Relaxed structures: Bi2Te2Se

One point defect at a time was put into Bi2Te2Se: Te vacancy; Bi vacancy; Se-on-Bi antisite. The perfect cell has 35 atoms. Its lattice was held, and the atoms relaxed.

Bi2Te2Se (R-3m), relaxed in PBE+D3(BJ) (VASP):
{"group": "R-3m", "cell": {"a": 4.298, "c": 29.744}, "sites": [["Bi", "6c", 0, 0, 0.3948], ["Se", "3a", 0, 0, 0], ["Te", "6c", 0, 0, 0.2125]]}

A neutral Te vacancy in Bi2Te2Se (R-3m), 35-atom cell, relaxed in PBE+D3(BJ) (VASP):
{"group": "R3", "cell": {"a": 11.372, "c": 29.744}, "sites": [["Bi", "3a", 0, 0, 0.0331], ["Bi", "3a", 0, 0, 0.8247], ["Bi", "9b", 0.0442, 0.8268, 0.7003], ["Bi", "9b", 0.0464, 0.8088, 0.4901], ["Bi", "9b", 0.1411, 0.4312, 0.8233], ["Bi", "9b", 0.1455, 0.4273, 0.0333], ["Se", "3a", 0, 0, 0.4287], ["Se", "9b", 0.0369, 0.8002, 0.0934], ["Se", "9b", 0.141, 0.4275, 0.429], ["Te", "3a", 0, 0, 0.2164], ["Te", "9b", 0.0507, 0.8101, 0.8827], ["Te", "9b", 0.0526, 0.8082, 0.3085], ["Te", "9b", 0.1417, 0.4223, 0.6416], ["Te", "9b", 0.1468, 0.4327, 0.2167]]}

A neutral Bi vacancy in Bi2Te2Se (R-3m), 35-atom cell, relaxed in PBE+D3(BJ) (VASP):
{"group": "R3", "cell": {"a": 11.372, "c": 29.744}, "sites": [["Bi", "3a", 0, 0, 0.6805], ["Bi", "9b", 0.0401, 0.804, 0.3472], ["Bi", "9b", 0.0552, 0.8087, 0.5565], ["Bi", "9b", 0.1389, 0.4223, 0.8895], ["Bi", "9b", 0.142, 0.4299, 0.6804], ["Se", "3a", 0, 0, 0.2858], ["Se", "9b", 0.0481, 0.8084, 0.9535], ["Se", "9b", 0.1448, 0.4261, 0.2863], ["Te", "3a", 0, 0, 0.0735], ["Te", "3a", 0, 0, 0.4988], ["Te", "9b", 0.0462, 0.8073, 0.1646], ["Te", "9b", 0.0486, 0.8099, 0.74], ["Te", "9b", 0.1361, 0.4279, 0.0764], ["Te", "9b", 0.1473, 0.4344, 0.4959]]}

A neutral Se-on-Bi antisite in Bi2Te2Se (R-3m), 35-atom cell, spin-polarized, relaxed in PBE+D3(BJ) (VASP):
{"group": "R3", "cell": {"a": 11.372, "c": 29.744}, "sites": [["Bi", "3a", 0, 0, 0.6816], ["Bi", "9b", 0.0413, 0.8021, 0.3475], ["Bi", "9b", 0.0459, 0.8073, 0.5597], ["Bi", "9b", 0.1424, 0.4307, 0.6803], ["Bi", "9b", 0.1458, 0.4273, 0.8931], ["Se", "3a", 0, 0, 0.2856], ["Se", "3a", 0, 0, 0.8674], ["Se", "9b", 0.0478, 0.8096, 0.9528], ["Se", "9b", 0.1452, 0.4277, 0.2864], ["Te", "3a", 0, 0, 0.0733], ["Te", "3a", 0, 0, 0.4998], ["Te", "9b", 0.0495, 0.811, 0.1663], ["Te", "9b", 0.0498, 0.8096, 0.7402], ["Te", "9b", 0.1391, 0.4281, 0.0746], ["Te", "9b", 0.1397, 0.4249, 0.4966]]}
